Relaxed structures: Si5C

Films of Si5C with (100) faces were cut to different thicknesses. Hydrogen caps every broken bond. The in-plane lattice was held at the bulk's, and all atoms relaxed.

The (100) surface of Si5C (I-4m2), 3.6 Å film, hydrogen-capped, relaxed in PBEsol (GPAW):
24
Lattice="3.5726 0 0 0 15.4191 0 0 0 17.362" pbc="T T F"
H 0 5.76 5.932
H 1.786 3.362 6.315
H 1.786 8.888 6.432
H 0 0.209 6.644
H 1.786 13.386 7.032
Si 0 6.422 7.286
H 0 11.045 7.368
Si 1.786 7.837 7.518
Si 1.786 2.639 7.639
Si 0 1.207 7.771
C 0 11.628 8.315
Si 1.786 12.591 8.311
C 1.786 3.918 9.047
Si 0 4.882 9.051
Si 1.786 8.917 9.591
Si 0 10.349 9.723
Si 0 0.127 9.844
H 1.786 3.335 9.994
Si 1.786 14.132 10.076
H 0 5.677 10.33
H 1.786 7.919 10.718
H 0 1.178 10.93
H 0 11.072 11.047
H 1.786 13.469 11.43

The (100) surface of Si5C (I-4m2), 5.4 Å film, hydrogen-capped, relaxed in PBEsol (GPAW):
30
Lattice="3.5726 0 0 0 15.4191 0 0 0 19.1466" pbc="T T F"
H 0 0.808 6.421
H 0 5.487 6.368
H 1.786 8.579 6.426
H 1.786 13.12 6.44
H 1.786 3.85 6.804
H 0 10.772 7.152
Si 0 6.285 7.645
Si 1.786 7.714 7.666
Si 0 1.472 7.774
Si 1.786 12.476 7.801
Si 1.786 2.898 7.973
C 0 11.529 7.969
C 1.786 3.924 9.573
Si 0 4.924 9.573
Si 1.786 9.044 9.573
Si 0 10.495 9.573
Si 1.786 13.992 9.573
Si 0 15.412 9.573
Si 1.786 2.898 11.173
C 0 11.529 11.178
Si 1.786 12.476 11.346
Si 0 1.472 11.373
Si 0 6.285 11.502
Si 1.786 7.714 11.48
H 0 10.772 11.995
H 1.786 3.85 12.342
H 0 0.808 12.726
H 1.786 8.579 12.72
H 1.786 13.12 12.707
H 0 5.487 12.778

The (100) surface of Si5C (I-4m2), 7.1 Å film, hydrogen-capped, relaxed in PBEsol (GPAW):
36
Lattice="3.5726 0 0 0 15.4191 0 0 0 20.9311" pbc="T T F"
H 0 1.122 6.229
H 1.786 12.781 6.323
H 0 5.597 6.395
H 1.786 8.63 6.559
H 1.786 4.038 6.931
H 0 10.532 7.303
Si 0 1.604 7.657
Si 0 6.313 7.719
Si 1.786 12.29 7.746
Si 1.786 7.75 7.79
Si 1.786 2.999 8.026
C 0 11.379 8.028
Si 0 15.39 9.307
Si 1.786 13.97 9.352
Si 0 4.937 9.64
C 1.786 3.936 9.684
Si 1.786 9.033 9.736
Si 0 10.495 9.723
Si 0 1.323 11.195
Si 1.786 2.785 11.208
C 0 11.645 11.247
Si 1.786 12.647 11.291
Si 0 6.26 11.579
Si 1.786 7.68 11.624
C 1.786 3.669 12.903
Si 0 10.709 12.905
Si 0 0.04 13.141
Si 0 4.58 13.185
Si 1.786 14.023 13.212
Si 1.786 9.313 13.274
H 1.786 2.823 13.628
H 0 11.748 14
H 0 0.921 14.372
H 1.786 13.307 14.536
H 0 5.071 14.608
H 1.786 8.831 14.702
